Relaxed structures: CaC2N2S2

In CaC2N2S2, a fraction x of the Ca atoms was replaced by Cd. Every composition used one cell of 14 atoms with 2 of these sites, and the atoms and the lattice relaxed.

CaC2N2S2 (C2/c), relaxed in HSEsol (VASP):
{"group": "C2/c", "cell": {"a": 9.649, "b": 6.331, "c": 7.68, "beta": 90.6}, "sites": [["C", "8f", 0.1174, 0.363, 0.8986], ["Ca", "4e", 0, 0.0874, 0.25], ["N", "8f", 0.0571, 0.2148, 0.9509], ["S", "8f", 0.2025, 0.4385, 0.324]]}

CaC2N2S2 (C2/c), relaxed in PBEsol+D3(BJ) (SIESTA):
{"group": "C2/c", "cell": {"a": 9.437, "b": 6.299, "c": 7.548, "beta": 92.16}, "sites": [["C", "8f", 0.1194, 0.3715, 0.9016], ["Ca", "4e", 0, 0.0846, 0.25], ["N", "8f", 0.0554, 0.217, 0.9532], ["S", "8f", 0.209, 0.4255, 0.3291]]}

CaCdC4N4S4 (C2), relaxed in PBEsol (VASP):
{"group": "C2", "cell": {"a": 13.906, "b": 5.488, "c": 7.057, "beta": 97.84}, "sites": [["C", "4c", 0.1031, 0.3995, 0.3702], ["C", "4c", 0.111, 0.6003, 0.8637], ["Ca", "2a", 0, 0.0942, 0], ["Cd", "2b", 0, 0.8965, 0.5], ["N", "4c", 0.0619, 0.2118, 0.3291], ["N", "4c", 0.0658, 0.7825, 0.8209], ["S", "4c", 0.159, 0.6537, 0.4165], ["S", "4c", 0.1727, 0.357, 0.9186]]}

CaCdC4N4S4 (C2), relaxed in HSEsol (VASP):
{"group": "C2", "cell": {"a": 13.937, "b": 5.502, "c": 7.093, "beta": 97.75}, "sites": [["C", "4c", 0.1012, 0.3956, 0.3709], ["C", "4c", 0.1106, 0.6047, 0.8655], ["Ca", "2a", 0, 0.0966, 0], ["Cd", "2b", 0, 0.8923, 0.5], ["N", "4c", 0.0611, 0.21, 0.3308], ["N", "4c", 0.0663, 0.7844, 0.8232], ["S", "4c", 0.1562, 0.649, 0.4176], ["S", "4c", 0.1712, 0.3618, 0.9198]]}

CaCdC4N4S4 (C2), relaxed in PBEsol+D3(BJ) (SIESTA):
{"group": "C2", "cell": {"a": 13.643, "b": 5.382, "c": 6.853, "beta": 101.53}, "sites": [["C", "4c", 0.1104, 0.418, 0.377], ["C", "4c", 0.1133, 0.5805, 0.8636], ["Ca", "2a", 0, 0.0859, 0], ["Cd", "2b", 0, 0.9089, 0.5], ["N", "4c", 0.0647, 0.224, 0.3341], ["N", "4c", 0.0655, 0.7723, 0.8215], ["S", "4c", 0.1709, 0.6798, 0.4238], ["S", "4c", 0.1786, 0.328, 0.9189]]}
